Computed properties of ZnAg2SnS4 (I222)

This crystal was modelled from CaAg2SnS4 (I222) by replacing Ca by Zn.

HSE06: hybrid DFT (VASP), gave the structure
r2SCAN: meta-GGA DFT (VASP), relaxed for itself
PET-OMAD-S: machine-learned potential, relaxed for itself
LAK: meta-GGA DFT (VASP), at the HSE06 geometry

Computing times, on virtual CPUs of a shared Intel Xeon server
Method | k-points | One run
HSE06 (VASP) | 3×3×3 | 5.5 min on 4 CPUs
r2SCAN (VASP) | 5×5×5 | 5.4 min on 2 CPUs
LAK (VASP) | 5×5×5 | 17 min on 1 CPU
MGGAC (VASP) | 5×5×5 | 9.2 min on 1 CPU
PBEsol0 (VASP) | 3×3×3 | 2.7 min on 6 CPUs
PET-OMAD-S | n/a | under 1 s on 1 CPU
One run is the wall time to compute the 8-atom cell from scratch, at fixed geometry with those k-points, plus any analysis of its bands, orbitals and charges, which differs between methods. Semilocal runs correct the energies, forces and stresses of HSE06 (VASP) for a coarse k-mesh, and a single run's time leaves them out.

The cell's proportions changed by 29% as it relaxed. The formation energy's elemental references include the S8 molecule. The HSE06 k-mesh is coarse, which can put its gap about 0.05 eV off.

data_ZnAg2SnS4
_symmetry_space_group_name_H-M 'I222'
_symmetry_Int_Tables_number 23
_cell_length_a 6.399
_cell_length_b 6.731
_cell_length_c 8.882
_cell_angle_alpha 90
_cell_angle_beta 90
_cell_angle_gamma 90
loop_
_atom_site_label
_atom_site_fract_x
_atom_site_fract_y
_atom_site_fract_z
S1 0.2524 0.1924 0.3611
Zn1 0 0.5 0
Ag1 0.2521 0 0
Sn1 0 0 0.5

Zn has 4 S at 2.39 Å; Sn has 4 S at 2.41 Å.

Band gap (eV): HSE06 gives 2.21, r2SCAN gives 1.26, LAK gives 1.79
Formation energy (eV/atom): HSE06 gives −0.427, r2SCAN gives −0.450, PET-OMAD-S gives −0.336
Volume per atom (Å³): HSE06 gives 23.91, r2SCAN gives 22.57, PET-OMAD-S gives 21.29
Bulk modulus (GPa): PET-OMAD-S gives 28
Harmonic-mean electron mass (m_e): r2SCAN gives 0.424
Harmonic-mean hole mass (m_e): r2SCAN gives 0.52

In HSE06 the gap is indirect; the conduction edge is mainly S p, S s and Sn s.

A sample of this composition has been made, with a cell that fits I-4 (Mangelis et al., 2019).

At 0 K, PET-OMAD-S finds a vibration that is very soft or unstable.